NiSeO3 (Pnma)

The starting structure is Materials Project mp-20460.

Method
VASP relaxed the atoms and the lattice in PBE+U, with PBE PAW potentials (O, Ni_pv, Se), a 520 eV cutoff, Gaussian smearing of 0.05 eV, U = 6.2 eV on Ni d and 4×3×5 k-points along the computed cell's own vectors. r2SCAN was run once at that geometry, with no U, from the same starting spins. The spins are collinear and spin–orbit coupling is left out, so no moment has an orbital part. An atom's moment is the part within a sphere round it, so the atoms' moments needn't add up to the cell's. In a test, such moments on V to Ni lay typically 0.2 to 0.4 μB from measured ordered moments. In a test, a search of spin orders like the one below ended with antiparallel spins for three in four known antiferromagnets, and with parallel ones for seven in eight ferromagnets.

Computing times, on virtual CPUs of a shared Intel Xeon server
Method | k-points | Work | Runs | Total CPU time
PBE+U (VASP) | 4×3×5 | 1 cell of 20 atoms, relaxed | 6 | 94 min
r2SCAN (VASP) | 4×3×5 | 1 cell of 20 atoms, fixed geometry | 1 | 35 min
A total includes any relaxation, mostly from another method's geometry, and further runs for band edges, spin states, other properties or references, whose cells and meshes can differ.

The PBE+U formation energy is against the pure elements, each relaxed by the same method but with no U on Ni. It includes the fitted corrections of Wang et al. (2021) that the Materials Project uses: −0.687 eV for each O and −2.541 eV for each Ni. In a test on known compounds, such values lay typically 0.05 eV per atom from measured enthalpies, and over 0.18 in one case of ten. It doesn't show whether the crystal is stable against other compounds.

Structure
The crystal is orthorhombic (Pnma). Its 20-atom cell in POSCAR format:
NiSeO3
1.0
5.9428 0 0
0 7.6368 0
0 0 5.0106
O Ni Se
12 4 4
Direct
0.183 0.4248 0.358
0.317 0.5752 0.858
0.683 0.0752 0.142
0.817 0.9248 0.642
0.817 0.5752 0.642
0.683 0.4248 0.142
0.317 0.9248 0.858
0.183 0.0752 0.358
0.0729 0.25 0.8251
0.4271 0.75 0.3251
0.9271 0.75 0.1749
0.5729 0.25 0.6749
0 0 0
0.5 0 0.5
0.5 0.5 0.5
0 0.5 0
0.0192 0.25 0.4812
0.4808 0.75 0.9812
0.5192 0.25 0.0188
0.9808 0.75 0.5188

Spin moments in μB, in the same order of atoms:
PBE+U: 0.00 0.00 0.00 0.00 0.00 0.00 0.00 0.00 0.00 0.00 0.00 0.00 1.79 −1.79 1.79 −1.79 0.00 0.00 0.00 0.00
r2SCAN: 0.00 0.00 0.00 0.00 0.00 0.00 0.00 0.00 0.00 0.00 0.00 0.00 1.67 −1.67 1.67 −1.67 0.00 0.00 0.00 0.00

Results
Property | Method and value
Net spin moment of the 20-atom cell | PBE+U gives 0.00 μB, r2SCAN gives 0.00 μB
Formation energy | PBE+U gives −1.267 eV/atom
Volume | PBE+U gives 11.37 Å³ per atom

In PBE+U the state given has antiparallel spins that cancel, and a gap at the computed k-points. Its spins started with sizes of 3 μB on Ni. The crystal was first relaxed from a start with parallel spins, and two other patterns of signs were then tried at that geometry. The lower lay 14 meV per atom of Ni below the first state, so it was relaxed in its turn and is the one given. The first had parallel spins, with a net moment of 8.00 μB for this cell. An order that wasn't tried may lie lower. The relaxation kept the symmetry of the atoms and their starting spins. Any distortions of under 0.02 Å were then averaged out.

Experiment
The measured ordered moment of Ni is 2.11 μB at 2 K (Muñoz et al., 2006; one of 2 reports; it includes the orbital moment), while PBE+U gives 1.79 μB.